Relaxed structures: CrPd5Te

In CrPd5Te, every Cr atom was replaced by V, Mo or W. Each began in the structure of CrPd5Te, and the atoms and the lattice relaxed within its symmetry.

MoPd5Te (P4/mmm), relaxed in PBEsol (VASP):
{"group": "P4/mmm", "cell": {"a": 3.858, "c": 7.892}, "sites": [["Mo", "1a", 0, 0, 0], ["Pd", "1c", 0.5, 0.5, 0], ["Pd", "4i", 0, 0.5, 0.2451], ["Te", "1d", 0.5, 0.5, 0.5]]}

WPd5Te (P4/mmm), relaxed in PBEsol (VASP):
{"group": "P4/mmm", "cell": {"a": 3.862, "c": 7.921}, "sites": [["Pd", "1c", 0.5, 0.5, 0], ["Pd", "4i", 0, 0.5, 0.2424], ["Te", "1d", 0.5, 0.5, 0.5], ["W", "1a", 0, 0, 0]]}

MoPd5Te (P4/mmm), held on the lattice of CrPd5Te, relaxed in r2SCAN (VASP):
{"group": "P4/mmm", "cell": {"a": 3.977, "c": 7.483}, "sites": [["Mo", "1a", 0, 0, 0], ["Pd", "1c", 0.5, 0.5, 0], ["Pd", "4i", 0, 0.5, 0.2491], ["Te", "1d", 0.5, 0.5, 0.5]]}

MoPd5Te (P4/mmm), held on the lattice of CrPd5Te, relaxed in PBEsol (VASP):
{"group": "P4/mmm", "cell": {"a": 3.915, "c": 7.47}, "sites": [["Mo", "1a", 0, 0, 0], ["Pd", "1c", 0.5, 0.5, 0], ["Pd", "4i", 0, 0.5, 0.2499], ["Te", "1d", 0.5, 0.5, 0.5]]}
